Relaxed structures: TlCuZrSe3

Films of TlCuZrSe3 with (110) faces were cut to different thicknesses. Each has the bulk's composition, and bare surfaces. The in-plane lattice was held at the bulk's, and all atoms relaxed.

TlCuZrSe3 (Cmcm), relaxed in HSE06:
{"group": "Cmcm", "cell": {"a": 3.875, "b": 14.781, "c": 10.17}, "sites": [["Cu", "4c", 0, 0.4646, 0.25], ["Se", "4c", 0, 0.0663, 0.25], ["Se", "8f", 0, 0.3763, 0.0498], ["Tl", "4c", 0, 0.2506, 0.75], ["Zr", "4a", 0, 0, 0]]}

The (110) surface of TlCuZrSe3 (Cmcm), 3.7 Å film, relaxed in HSE06:
12
Lattice="10.1725 0 0 0 7.6415 0 0 0 16.4204" pbc="T T F"
Se 0.452 6.382 7.095
Se 4.634 6.382 7.095
Tl 7.629 4.844 7.322
Cu 2.543 7.36 7.266
Se 7.629 0.14 8.208
Zr 0 0.998 8.21
Zr 5.086 0.998 8.21
Se 2.543 1.856 8.213
Tl 2.543 4.793 9.098
Cu 7.629 2.278 9.154
Se 5.539 3.256 9.325
Se 9.72 3.256 9.325

The (110) surface of TlCuZrSe3 (Cmcm), 3.7 Å film, relaxed in PBEsol:
12
Lattice="10 0 0 0 7.4381 0 0 0 16.4204" pbc="T T F"
Se 0.448 6.139 7.097
Se 4.552 6.139 7.097
Tl 7.5 4.685 7.327
Cu 2.5 7.142 7.346
Se 2.5 1.919 7.981
Zr 0 0.972 8.21
Zr 5 0.972 8.21
Se 7.5 0.024 8.439
Cu 7.5 2.239 9.074
Tl 2.5 4.696 9.093
Se 5.448 3.243 9.324
Se 9.552 3.243 9.324

The (110) surface of TlCuZrSe3 (Cmcm), 3.7 Å film, relaxed in r2SCAN:
12
Lattice="10.1828 0 0 0 7.5942 0 0 0 16.4204" pbc="T T F"
Se 0.475 6.317 7.091
Se 4.617 6.317 7.091
Tl 7.637 4.807 7.289
Cu 2.546 7.287 7.355
Se 2.546 1.891 8.094
Zr 0 0.992 8.21
Zr 5.091 0.992 8.21
Se 7.637 0.093 8.327
Cu 7.637 2.292 9.066
Tl 2.546 4.771 9.132
Se 5.566 3.261 9.329
Se 9.708 3.261 9.329

The (110) surface of TlCuZrSe3 (Cmcm), 7.4 Å film, relaxed in HSE06:
24
Lattice="10.1725 0 0 0 7.6415 0 0 0 20.0959" pbc="T T F"
Se 0.475 6.328 6.884
Se 4.611 6.328 6.884
Cu 2.543 7.388 6.976
Tl 7.629 5.237 7.1
Se 7.629 0.516 7.899
Se 2.543 1.908 7.932
Zr 0.119 0.703 8.376
Zr 4.967 0.703 8.376
Tl 2.543 4.998 9.035
Se 5.596 3.264 9.408
Se 9.663 3.264 9.408
Cu 7.629 1.984 9.9
Cu 2.543 1.011 10.196
Se 0.509 7.372 10.688
Se 4.577 7.372 10.688
Tl 7.629 5.638 11.061
Zr 5.206 2.292 11.72
Zr 10.053 2.292 11.72
Se 7.629 1.086 12.164
Se 2.543 2.478 12.196
Tl 2.543 5.399 12.996
Cu 7.629 3.248 13.12
Se 5.561 4.308 13.212
Se 9.697 4.308 13.212

The (110) surface of TlCuZrSe3 (Cmcm), 7.4 Å film, relaxed in PBEsol:
24
Lattice="10 0 0 0 7.4381 0 0 0 20.0959" pbc="T T F"
Se 0.486 6.05 6.961
Se 4.514 6.05 6.961
Cu 2.5 7.146 7.129
Tl 7.5 4.988 7.283
Se 7.5 0.487 7.915
Se 2.5 1.888 7.96
Zr 0.119 0.665 8.415
Zr 4.881 0.665 8.415
Tl 2.5 4.863 9.138
Se 5.525 3.233 9.372
Se 9.475 3.233 9.372
Cu 7.5 1.916 9.899
Cu 2.5 0.999 10.197
Se 0.525 7.12 10.724
Se 4.475 7.12 10.724
Tl 7.5 5.489 10.958
Zr 5.119 2.249 11.681
Zr 9.881 2.249 11.681
Se 7.5 1.027 12.136
Se 2.5 2.428 12.18
Tl 2.5 5.365 12.813
Cu 7.5 3.207 12.967
Se 5.486 4.303 13.135
Se 9.514 4.303 13.135

The (110) surface of TlCuZrSe3 (Cmcm), 7.4 Å film, relaxed in r2SCAN:
24
Lattice="10.1828 0 0 0 7.5942 0 0 0 20.0959" pbc="T T F"
Se 0.494 6.244 6.886
Se 4.597 6.244 6.886
Cu 2.546 7.288 7.067
Tl 7.637 5.123 7.165
Se 2.546 1.875 7.936
Se 7.637 0.463 7.957
Zr 0.122 0.673 8.384
Zr 4.969 0.673 8.384
Tl 2.546 4.938 9.087
Se 5.628 3.261 9.384
Se 9.647 3.261 9.384
Cu 7.637 1.983 9.905
Cu 2.546 0.993 10.191
Se 0.536 7.309 10.712
Se 4.555 7.309 10.712
Tl 7.637 5.632 11.009
Zr 5.213 2.303 11.712
Zr 10.061 2.303 11.712
Se 2.546 2.513 12.138
Se 7.637 1.101 12.16
Tl 2.546 5.447 12.931
Cu 7.637 3.282 13.029
Se 5.585 4.326 13.21
Se 9.689 4.326 13.21

The (110) surface of TlCuZrSe3 (Cmcm), 11.0 Å film, relaxed in HSE06:
36
Lattice="10.1725 0 0 0 7.6415 0 0 0 23.7714" pbc="T T F"
Se 0.421 6.424 6.752
Se 4.666 6.424 6.752
Tl 7.629 5.157 6.893
Cu 2.543 7.369 6.907
Se 2.543 1.875 7.91
Se 7.629 0.324 8.015
Zr 0.111 0.728 8.36
Zr 4.975 0.728 8.36
Tl 2.543 4.939 8.843
Se 5.581 3.159 9.497
Se 9.678 3.159 9.497
Cu 7.629 1.944 9.927
Cu 2.543 0.973 10.194
Tl 7.629 5.704 10.639
Se 0.559 7.27 10.633
Se 4.527 7.27 10.633
Se 2.543 2.965 11.611
Zr 0 1.996 11.886
Zr 5.086 1.996 11.886
Se 7.629 1.028 12.16
Se 5.645 4.364 13.138
Se 9.614 4.364 13.138
Tl 2.543 5.93 13.132
Cu 7.629 3.02 13.578
Cu 2.543 2.049 13.845
Se 0.495 0.833 14.274
Se 4.591 0.833 14.274
Tl 7.629 6.696 14.928
Zr 5.198 3.265 15.411
Zr 10.061 3.265 15.411
Se 2.543 3.668 15.756
Se 7.629 2.118 15.862
Cu 7.629 4.265 16.865
Tl 2.543 6.477 16.878
Se 5.507 5.21 17.019
Se 9.752 5.21 17.019

The (110) surface of TlCuZrSe3 (Cmcm), 11.0 Å film, relaxed in PBEsol:
36
Lattice="10 0 0 0 7.4381 0 0 0 23.7714" pbc="T T F"
Se 0.428 6.14 6.856
Se 4.572 6.14 6.856
Cu 2.5 7.125 7.076
Tl 7.5 4.813 7.217
Se 2.5 1.846 7.975
Se 7.5 0.288 8.06
Zr 0.109 0.684 8.429
Zr 4.891 0.684 8.429
Tl 2.5 4.829 8.94
Se 5.512 3.137 9.512
Se 9.488 3.137 9.512
Cu 7.5 1.856 9.954
Cu 2.5 0.947 10.237
Tl 7.5 5.524 10.683
Se 0.574 7.004 10.686
Se 4.426 7.004 10.686
Se 2.5 2.934 11.61
Zr 0 1.943 11.886
Zr 5 1.943 11.886
Se 7.5 0.953 12.161
Se 5.574 4.321 13.085
Se 9.426 4.321 13.085
Tl 2.5 5.8 13.089
Cu 7.5 2.939 13.534
Cu 2.5 2.031 13.818
Se 0.512 0.75 14.259
Se 4.488 0.75 14.259
Tl 7.5 6.496 14.831
Zr 5.109 3.203 15.342
Zr 9.891 3.203 15.342
Se 2.5 3.598 15.711
Se 7.5 2.04 15.797
Tl 2.5 6.511 16.554
Cu 7.5 4.2 16.695
Se 5.428 5.184 16.916
Se 9.572 5.184 16.916

The (110) surface of TlCuZrSe3 (Cmcm), 11.0 Å film, relaxed in r2SCAN:
36
Lattice="10.1828 0 0 0 7.5942 0 0 0 23.7714" pbc="T T F"
Se 0.441 6.344 6.743
Se 4.65 6.344 6.743
Tl 7.637 5.011 7.038
Cu 2.546 7.275 6.982
Se 2.546 1.843 7.915
Se 7.637 0.292 8.056
Zr 0.11 0.7 8.358
Zr 4.981 0.7 8.358
Tl 2.546 4.899 8.868
Se 5.611 3.156 9.485
Se 9.663 3.156 9.485
Cu 7.637 1.934 9.935
Cu 2.546 0.956 10.196
Se 0.58 7.201 10.639
Se 4.512 7.201 10.639
Tl 7.637 5.641 10.677
Se 2.546 2.938 11.613
Zr 0 1.984 11.886
Zr 5.091 1.984 11.886
Se 7.637 1.03 12.158
Se 5.671 4.361 13.132
Se 9.603 4.361 13.132
Tl 2.546 5.921 13.094
Cu 7.637 3.012 13.575
Cu 2.546 2.034 13.836
Se 0.52 0.812 14.287
Se 4.572 0.812 14.287
Tl 7.637 6.663 14.904
Zr 5.201 3.268 15.413
Zr 10.073 3.268 15.413
Se 2.546 3.676 15.715
Se 7.637 2.125 15.857
Tl 2.546 6.551 16.734
Cu 7.637 4.287 16.79
Se 5.533 5.218 17.029
Se 9.742 5.218 17.029
